Relaxed structures from a DFT study of interstitial Cl in Y3Al5O12 (Ia-3d)

They can include metastable forms and reference structures, such as a clean host or a free molecule. Learned potentials proposed many of the starting structures, and made any amorphous part.

A periodic cell (Al20ClO48Y12, net moment 1 μB), relaxed in DD-RSH-CAM:
81
Lattice="6.0052 6.0052 -6.0052 6.0052 6.0052 6.0052 6.0052 -6.0052 -6.0052" pbc="T T T"
Cl 11.376 1.02 -10.229
Al 10.388 -0.271 -8.726
O 13.256 2.461 -8.62
O 9.344 1.129 -8.296
Al 12.008 3.026 -7.508
O 8.453 3.401 -7.228
O 7.774 -0.331 -6.536
O 6.639 -4.159 -6.395
O 12.583 4.256 -6.375
O 11.425 1.847 -6.344
Al 9.028 -1.439 -5.99
Y 9.001 1.552 -5.981
Al 9.007 4.54 -6.009
Y 14.993 4.533 -6.028
Al 12.039 0.054 -5.924
O 6.569 1.889 -5.631
O 7.744 5.66 -5.461
O 10.219 -0.318 -5.367
O 13.805 6.39 -5.42
O 8.453 -2.579 -4.783
O 14.409 2.658 -4.809
O 9.61 3.42 -4.794
Y 6.222 -2.619 -4.502
Al 5.973 3.146 -4.463
Y 11.994 3.062 -4.504
O 6.392 -0.441 -4.189
O 12.386 0.657 -4.214
O 11.627 5.457 -4.211
O 5.645 4.743 -3.651
O 8.715 1.206 -3.589
O 15.195 4.785 -3.571
O 9.335 7.222 -3.604
O 4.764 2.384 -3.354
O 7.328 3.387 -3.302
O 13.219 8.428 -3.332
Al 3.015 -2.963 -2.999
Y 10.505 -0.008 -3.046
Y 4.503 0.093 -2.991
Al 7.535 0.091 -2.957
Al 9.05 2.991 -2.974
Al 14.965 3.011 -3.012
Al 10.49 6.037 -3.004
Y 13.475 6.059 -3.009
Al 9.024 9.013 -2.969
Y 7.508 5.973 -2.907
O 4.833 -2.364 -2.672
O 10.804 2.448 -2.636
O 13.182 3.609 -2.635
O 8.626 -1.185 -2.409
O 2.623 1.257 -2.39
O 9.367 4.832 -2.395
O 6.378 0.638 -1.761
O 11.621 6.644 -1.792
O 5.662 5.465 -1.571
Y 6.052 2.99 -1.48
Al 11.993 3.043 -1.496
Y 12.002 8.997 -1.507
O 8.452 2.665 -1.186
O 3.599 3.451 -1.214
O 9.596 8.653 -1.212
O 10.217 0.413 -0.664
O 4.195 -0.306 -0.583
O 7.817 6.394 -0.571
O 11.427 4.282 -0.362
Al 5.999 0.03 0.009
Y 2.988 1.542 0.002
Al 9.006 1.532 0.012
Y 9.005 4.521 0.039
Al 11.996 6.124 -0.003
Al 9.018 7.534 0.007
O 11.374 10.271 0.184
O 5.417 1.823 0.378
O 6.633 4.23 0.425
O 10.225 6.405 0.598
O 9.445 2.71 1.23
Al 6.022 3.017 1.521
O 8.679 4.863 2.421
O 4.788 3.594 2.643
Al 7.535 6.062 2.955
O 6.396 5.431 4.108
Al 6.052 6 5.763

A periodic cell (Al20ClO48Y12, charge -1), relaxed in DD-RSH-CAM:
81
Lattice="6.0052 6.0052 -6.0052 6.0052 6.0052 6.0052 6.0052 -6.0052 -6.0052" pbc="T T T"
O 11.612 0.647 -10.187
Al 10.514 0.007 -8.98
O 13.205 2.455 -8.597
O 9.376 1.189 -8.411
Al 12.019 3.037 -7.44
O 8.384 3.136 -7.226
O 7.783 -0.37 -6.523
O 6.533 -4.242 -6.376
Al 9.281 4.405 -6.361
O 11.47 1.79 -6.326
O 12.676 4.222 -6.33
Al 8.995 -1.525 -5.965
Y 14.964 4.523 -6.039
Al 5.981 0.016 -5.942
Al 12.005 0.008 -5.889
Y 8.989 1.481 -5.935
Al 12.122 6.071 -5.905
O 6.567 1.804 -5.598
O 10.205 -0.378 -5.371
O 13.82 6.406 -5.341
Cl 7.78 5.416 -5.074
O 9.69 3.35 -4.891
O 8.387 -2.69 -4.803
O 14.412 2.75 -4.827
Y 5.999 -2.999 -4.473
Al 5.992 3.019 -4.468
Y 12.027 3.023 -4.461
O 6.33 -0.599 -4.159
O 12.377 0.564 -4.115
O 11.721 5.436 -4.103
O 8.646 1.225 -3.582
O 15.377 4.829 -3.573
O 9.39 7.256 -3.514
O 13.188 8.409 -3.364
O 4.799 2.467 -3.332
O 7.217 3.492 -3.304
Al 7.486 0.025 -2.99
Y 10.496 0.007 -3.027
Al 9.001 3.041 -2.995
Al 15.028 3.096 -3.039
Al 10.513 6.024 -2.974
Al 14.971 8.973 -3.005
Y 4.406 0.025 -2.902
Y 13.514 6.005 -2.907
Y 7.511 6.21 -2.674
O 10.78 2.469 -2.622
O 13.202 3.669 -2.585
O 4.746 -2.381 -2.508
O 8.629 -1.206 -2.435
O 9.341 4.839 -2.387
O 6.413 0.642 -1.761
O 5.637 5.451 -1.737
O 11.633 6.605 -1.727
O 2.609 -0.424 -1.455
Y 6.025 3.015 -1.482
Al 11.994 3.031 -1.479
Y 11.991 9.013 -1.473
O 8.418 2.691 -1.155
O 3.605 3.398 -1.193
O 9.589 8.653 -1.192
O 10.111 0.412 -0.595
O 7.809 6.414 -0.471
O 4.507 -0.355 -0.354
O 11.41 4.215 -0.313
Y 3.073 1.439 -0.2
Al 11.769 0.057 -0.034
Al 8.966 1.551 0.043
Y 9.014 4.526 0.087
Al 9.036 7.558 0.079
O 5.449 1.846 0.382
O 6.585 4.245 0.376
O 11.325 10.227 0.411
O 10.22 6.402 0.643
O 9.627 2.63 1.252
Al 6.001 3.044 1.518
O 8.602 4.749 2.287
O 4.783 3.612 2.642
Al 3.027 3.017 2.984
Al 7.554 5.965 3.201
O 8.608 7.442 3.364
O 6.158 5.39 4.26

A periodic cell (Al20ClO48Y12, net moment 1 μB), relaxed in DD-RSH-CAM:
81
Lattice="6.0052 6.0052 -6.0052 6.0052 6.0052 6.0052 6.0052 -6.0052 -6.0052" pbc="T T T"
O 11.62 0.632 -10.173
Al 9.029 -2.881 -9.017
Al 10.512 0.025 -8.961
O 13.216 2.434 -8.594
O 9.374 1.214 -8.379
Al 12.029 3.032 -7.442
O 8.4 3.292 -7.255
O 7.774 -0.365 -6.551
O 6.492 -4.239 -6.357
O 10.537 5.622 -6.377
O 11.461 1.789 -6.331
O 12.696 4.209 -6.325
Al 9.298 4.456 -6.335
Al 8.97 -1.526 -5.989
Al 5.985 0.015 -5.954
Y 8.989 1.511 -5.963
Y 14.977 4.521 -6.029
Al 11.978 -0.009 -5.902
Al 12.153 6.031 -5.913
O 6.575 1.82 -5.607
O 10.177 -0.382 -5.401
O 13.835 6.396 -5.334
Cl 7.762 5.398 -5.115
O 9.682 3.366 -4.894
O 8.395 -2.663 -4.776
O 14.429 2.75 -4.81
Y 5.994 -3.004 -4.472
Al 5.984 3.021 -4.461
Y 12.021 3.017 -4.464
O 6.343 -0.586 -4.171
O 12.325 0.515 -4.135
O 11.714 5.416 -4.102
O 8.643 1.23 -3.589
O 15.377 4.839 -3.534
O 9.396 7.242 -3.542
O 4.794 2.463 -3.306
O 7.212 3.508 -3.302
O 13.193 8.396 -3.336
Al 9.015 -2.974 -2.988
Al 7.492 0.028 -2.992
Y 10.471 -0.001 -3.029
Al 9 3.036 -2.996
Al 10.516 6.002 -2.96
Al 14.983 8.975 -3.006
Y 4.451 0.021 -2.948
Y 13.505 6.013 -2.911
Y 7.495 6.175 -2.668
O 10.778 2.468 -2.628
O 13.223 3.62 -2.581
O 4.771 -2.373 -2.526
O 8.622 -1.205 -2.418
O 9.332 4.836 -2.379
O 6.415 0.642 -1.761
O 5.623 5.434 -1.725
O 11.622 6.606 -1.727
O 2.616 0.003 -1.485
Y 6.054 2.998 -1.474
Al 11.99 3.022 -1.474
Y 11.962 9.006 -1.466
O 8.416 2.686 -1.157
O 3.556 3.301 -1.177
O 9.58 8.64 -1.193
O 10.11 0.404 -0.612
O 7.803 6.404 -0.466
O 11.408 4.22 -0.317
Al 11.764 0.068 -0.041
Al 8.972 1.545 0.038
Y 3.211 1.477 0.119
Y 9.015 4.517 0.088
Al 9.03 7.547 0.085
O 5.47 1.821 0.414
O 6.587 4.227 0.384
O 11.316 10.228 0.419
O 10.223 6.395 0.649
O 9.626 2.621 1.252
Al 6.021 3.037 1.541
O 8.598 4.713 2.343
O 4.774 3.595 2.641
O 8.559 7.344 2.998
Al 7.488 5.891 3.135
O 6.175 5.347 4.255

A periodic cell (Al20ClO48Y12, charge +2, net moment 1 μB), relaxed in DD-RSH-CAM:
81
Lattice="6.0052 6.0052 -6.0052 6.0052 6.0052 6.0052 6.0052 -6.0052 -6.0052" pbc="T T T"
O 11.667 0.695 -10.248
Al 10.513 0.099 -9.064
O 13.285 2.444 -8.702
O 9.296 1.279 -8.534
Al 12.069 3.094 -7.586
O 8.43 3.448 -7.308
O 7.804 -0.327 -6.636
O 11.396 1.934 -6.466
O 6.621 -4.146 -6.408
O 12.67 4.261 -6.442
Al 11.971 0.268 -6.123
Y 8.965 1.578 -6.084
Al 9.016 4.56 -6.062
Al 9.065 -1.444 -6.041
Y 15.039 4.567 -6.048
Al 6.065 0.037 -5.94
O 6.575 1.863 -5.764
O 10.226 -0.229 -5.491
O 7.825 5.713 -5.435
O 13.811 6.411 -5.414
O 8.483 -2.598 -4.834
O 14.455 2.693 -4.829
O 9.572 3.421 -4.849
Y 6.069 -2.95 -4.563
Al 5.998 3.043 -4.563
Y 12.035 3.04 -4.574
O 12.378 0.738 -4.285
O 11.693 5.35 -4.297
O 6.408 -0.544 -4.24
O 8.635 1.264 -3.667
O 9.68 7.311 -3.708
O 15.458 4.817 -3.63
O 4.817 2.409 -3.427
O 7.182 3.613 -3.405
Al 10.447 5.816 -3.211
Al 3.113 -2.894 -3.089
Y 10.511 0.098 -3.072
Al 8.966 3.013 -3.069
Al 8.998 -2.868 -2.971
Y 4.519 0.034 -3.045
Al 7.528 0.063 -3.035
Y 13.595 5.803 -3.025
Y 7.477 6.069 -3.02
O 4.859 -2.359 -2.721
O 10.803 2.494 -2.698
O 13.256 3.602 -2.678
O 2.671 1.273 -2.459
O 9.287 4.8 -2.492
O 12.054 7.387 -2.509
O 8.647 -1.12 -2.422
O 6.386 0.637 -1.838
O 5.653 5.561 -1.832
O 11.498 6.284 -1.831
Y 6.013 2.906 -1.582
Al 12.025 3.031 -1.556
Y 12.125 9.387 -1.48
O 8.419 2.668 -1.266
O 3.643 3.425 -1.262
O 9.609 8.708 -1.23
O 4.226 -0.359 -0.675
O 10.231 0.439 -0.617
O 7.82 6.437 -0.64
O 11.462 4.264 -0.417
Al 6.034 -0.017 -0.086
Y 2.979 1.539 -0.141
Y 9.187 4.563 -0.134
Al 12.004 0.125 -0.012
Al 8.998 1.559 -0.022
Al 9.043 7.564 -0.034
O 5.363 1.702 0.294
O 11.45 10.332 0.364
O 10.27 6.422 0.543
Cl 6.626 4.182 0.588
O 9.647 2.731 1.134
Al 5.408 2.293 1.91
O 7.231 2.712 2.396
O 8.696 4.89 2.384
O 4.739 3.686 2.702
Al 7.53 6.111 2.906
Al 9.061 9.024 2.942
O 6.395 5.576 4.152

A periodic cell (Al20ClO48Y12, charge -1), relaxed in DD-RSH-CAM:
81
Lattice="6.0052 6.0052 -6.0052 6.0052 6.0052 6.0052 6.0052 -6.0052 -6.0052" pbc="T T T"
Cl 11.423 0.936 -10.242
Al 10.414 -0.354 -8.732
O 13.262 2.498 -8.626
O 9.358 1.114 -8.324
Al 12.029 3.033 -7.501
O 8.475 3.384 -7.238
O 7.795 -0.321 -6.544
O 6.654 -4.182 -6.402
O 12.61 4.28 -6.382
O 11.443 1.9 -6.296
Al 9.044 -1.433 -5.995
Al 6.013 0.116 -6.009
Y 9.031 1.547 -5.989
Al 9.038 4.525 -6.022
Y 15.016 4.535 -6.025
Al 12.076 0.099 -5.894
O 6.569 1.889 -5.637
O 7.767 5.632 -5.479
O 13.815 6.413 -5.443
O 10.226 -0.321 -5.337
O 8.461 -2.591 -4.811
O 14.416 2.641 -4.827
O 9.675 3.42 -4.814
Y 6.214 -2.672 -4.5
Y 12.008 3.099 -4.503
Al 5.962 3.201 -4.455
O 6.415 -0.475 -4.201
O 12.411 0.662 -4.196
O 11.638 5.488 -4.227
O 8.752 1.181 -3.602
O 15.156 4.78 -3.625
O 9.32 7.205 -3.622
O 4.747 2.283 -3.408
O 7.44 3.365 -3.4
O 5.58 4.554 -3.401
O 13.236 8.429 -3.367
Y 10.524 -0.032 -3.053
Al 3.042 -2.994 -3.01
Y 4.526 0.088 -3.001
Al 7.556 0.079 -2.974
Al 9.099 2.966 -2.987
Al 14.977 2.999 -3.043
Al 10.485 6.043 -3.012
Y 13.494 6.074 -3.023
Al 9.023 8.988 -2.978
Y 7.444 5.798 -2.935
O 4.841 -2.387 -2.671
O 10.832 2.432 -2.638
O 13.198 3.597 -2.632
O 8.652 -1.193 -2.419
O 2.63 1.251 -2.382
O 9.403 4.81 -2.396
O 6.401 0.643 -1.79
O 11.632 6.638 -1.803
Y 6.024 3.105 -1.6
Al 12.016 3.028 -1.496
O 5.654 5.65 -1.498
Y 12.016 8.983 -1.515
O 3.621 3.496 -1.258
O 8.472 2.672 -1.206
O 9.616 8.648 -1.222
O 10.228 0.411 -0.683
O 4.215 -0.312 -0.602
O 7.851 6.386 -0.558
O 11.456 4.266 -0.366
Al 6.022 0.064 -0.023
Y 3.006 1.531 -0.003
Al 9.024 1.536 -0.013
Y 9.021 4.521 0.023
Al 9.048 7.523 -0.005
O 11.395 10.268 0.156
O 5.404 1.845 0.324
O 6.65 4.244 0.406
O 10.25 6.383 0.579
O 9.5 2.696 1.214
Al 6.032 3.016 1.478
O 8.698 4.85 2.414
O 4.799 3.57 2.621
Al 7.558 6.049 2.958
O 6.417 5.41 4.1
Al 6.063 5.972 5.758
